Relaxed structures: ZrNbGe2Sb2

One point defect at a time was put into ZrNbGe2Sb2: Zr vacancy; Nb-on-Zr antisite. The perfect cell has 24 atoms. Its lattice was held, and the atoms relaxed.

ZrNbGe2Sb2 (P4mm), relaxed in PBEsol:
{"group": "P4mm", "cell": {"a": 3.738, "c": 8.411}, "sites": [["Ge", "2c", 0, 0.5, 0.7456], ["Nb", "1b", 0.5, 0.5, 0.5052], ["Sb", "1a", 0, 0, 0.3682], ["Sb", "1b", 0.5, 0.5, 0.1467], ["Zr", "1a", 0, 0, 0.9998]]}

A neutral Zr vacancy in ZrNbGe2Sb2 (P4mm), 24-atom cell, relaxed in r2SCAN:
{"group": "I4mm", "cell": {"a": 7.546, "c": 16.965}, "sites": [["Ge", "8d", 0, 0.2478, 0.1261], ["Ge", "8d", 0, 0.2493, 0.6279], ["Nb", "8c", 0.248, 0.248, 0.2477], ["Sb", "2a", 0, 0, 0.3222], ["Sb", "2a", 0, 0, 0.8062], ["Sb", "4b", 0, 0.5, 0.3152], ["Sb", "8c", 0.2418, 0.2418, 0.9278], ["Zr", "2a", 0, 0, 0.5016], ["Zr", "4b", 0, 0.5, 0.4996]]}

A neutral Zr vacancy in ZrNbGe2Sb2 (P4mm), 24-atom cell, relaxed in PBEsol:
{"group": "I4mm", "cell": {"a": 7.475, "c": 16.823}, "sites": [["Ge", "8d", 0, 0.2478, 0.1254], ["Ge", "8d", 0, 0.2497, 0.6278], ["Nb", "8c", 0.2476, 0.2476, 0.2477], ["Sb", "2a", 0, 0, 0.3223], ["Sb", "2a", 0, 0, 0.8063], ["Sb", "4b", 0, 0.5, 0.3156], ["Sb", "8c", 0.2408, 0.2408, 0.9284], ["Zr", "2a", 0, 0, 0.5014], ["Zr", "4b", 0, 0.5, 0.4996]]}

A neutral Nb-on-Zr antisite in ZrNbGe2Sb2 (P4mm), 24-atom cell, relaxed in r2SCAN:
{"group": "I4mm", "cell": {"a": 7.546, "c": 16.965}, "sites": [["Ge", "8d", 0, 0.2485, 0.1256], ["Ge", "8d", 0, 0.2497, 0.6273], ["Nb", "2a", 0, 0, 0.0014], ["Nb", "8c", 0.2498, 0.2498, 0.247], ["Sb", "2a", 0, 0, 0.3163], ["Sb", "2a", 0, 0, 0.8163], ["Sb", "4b", 0, 0.5, 0.3154], ["Sb", "8c", 0.246, 0.246, 0.928], ["Zr", "2a", 0, 0, 0.5008], ["Zr", "4b", 0, 0.5, 0.0002]]}

A neutral Nb-on-Zr antisite in ZrNbGe2Sb2 (P4mm), 24-atom cell, relaxed in PBEsol:
{"group": "I4mm", "cell": {"a": 7.475, "c": 16.823}, "sites": [["Ge", "8d", 0, 0.2486, 0.1255], ["Ge", "8d", 0, 0.2498, 0.6271], ["Nb", "2a", 0, 0, 0.0015], ["Nb", "8c", 0.2498, 0.2498, 0.247], ["Sb", "2a", 0, 0, 0.3168], ["Sb", "2a", 0, 0, 0.8164], ["Sb", "4b", 0, 0.5, 0.3158], ["Sb", "8c", 0.2463, 0.2463, 0.9279], ["Zr", "2a", 0, 0, 0.5007], ["Zr", "4b", 0, 0.5, 0.0003]]}
